Trigonal ScMn3B4O12 from first principles

The starting structure is that of ErAl3B4O12 (R32), with Al replaced by Mn, and Er replaced by Sc.

VASP relaxed the atoms and the lattice in PBE+U, with PBE PAW potentials (B, O, Sc_sv, Mn_pv), a 520 eV cutoff, Gaussian smearing of 0.05 eV, U = 3.9 eV on Mn d and 4×4×4 k-points along the computed cell's own vectors. r2SCAN was run once at that geometry, with no U, from the same starting spins. The spins are collinear and spin–orbit coupling is left out, so no moment has an orbital part. An atom's moment is the part within a sphere round it, so the atoms' moments needn't add up to the cell's. In a test, such moments on V to Ni lay typically 0.2 to 0.4 μB from measured ordered moments. In a test, a search of spin orders like the one below ended with antiparallel spins for three in four known antiferromagnets, and with parallel ones for seven in eight ferromagnets.

Computing times, on virtual CPUs of a shared Intel Xeon server
Method | k-points | Work | Runs | Total CPU time
PBE+U (VASP) | 4×4×4 | 1 cell of 20 atoms, relaxed | 5 | 68 min
r2SCAN (VASP) | 4×4×4 | 1 cell of 20 atoms, fixed geometry | 1 | 19 min
A total includes any relaxation, mostly from another method's geometry, and further runs for band edges, spin states, other properties or references, whose cells and meshes can differ.

A machine-learned potential finds that the relaxed structure, once disturbed, distorts and gains about 23 meV per atom or more. In a metal, r2SCAN tends to overstate moments. The PBE+U formation energy is against the pure elements, each relaxed by the same method but with no U on Mn. It includes the fitted corrections of Wang et al. (2021) that the Materials Project uses: −0.687 eV for each O and −1.668 eV for each Mn. In a test on known compounds, such values lay typically 0.05 eV per atom from measured enthalpies, and over 0.18 in one case of ten. It doesn't show whether the crystal is stable against other compounds.

The crystal is trigonal (R32). Its 20-atom cell in POSCAR format:
ScMn3B4O12
1.0
4.7841 2.7621 2.558
-4.7841 2.7621 2.558
0 -5.5242 2.558
B O Sc Mn
4 12 1 3
Direct
0.5 0.5 0.5
0.0438 0.9562 0.5
0.9562 0.5 0.0438
0.5 0.0438 0.9562
0.6438 0.3562 0.5
0.3562 0.5 0.6438
0.5 0.6438 0.3562
0.8997 0.1003 0.5
0.1003 0.5 0.8997
0.5 0.8997 0.1003
0.0254 0.8109 0.6436
0.8109 0.6436 0.0254
0.6436 0.0254 0.8109
0.1891 0.9746 0.3564
0.3564 0.1891 0.9746
0.9746 0.3564 0.1891
0 0 0
0.4565 0.5435 0
0.5435 0 0.4565
0 0.4565 0.5435

Spin moments in μB, in the same order of atoms:
PBE+U: 0.03 0.02 0.02 0.02 −0.08 −0.08 −0.08 −0.10 −0.10 −0.10 −0.03 −0.03 −0.03 −0.03 −0.03 −0.03 0.04 4.10 4.10 4.10
r2SCAN: 0.03 0.02 0.02 0.02 −0.02 −0.02 −0.02 −0.05 −0.05 −0.05 0.00 0.00 0.00 0.00 0.00 0.00 0.04 3.90 3.90 3.90

Property | Method and value
Net spin moment of the 20-atom cell | PBE+U gives 12.00 μB, r2SCAN gives 12.00 μB
Formation energy | PBE+U gives −2.593 eV/atom
Volume | PBE+U gives 10.14 Å³ per atom

In PBE+U the state given has parallel spins, and no gap or one of under 0.1 eV. Its spins started with sizes of 5 μB on Mn. The crystal was first relaxed from a start with parallel spins, and one other pattern of signs was then tried at that geometry. The first state is the one given. The other had antiparallel spins that don't cancel, with a net moment of 4.01 μB for this cell, and lay 112 meV per atom of Mn above it. An order that wasn't tried may lie lower. The relaxation kept the symmetry of the atoms and their starting spins. Any distortions of under 0.02 Å were then averaged out.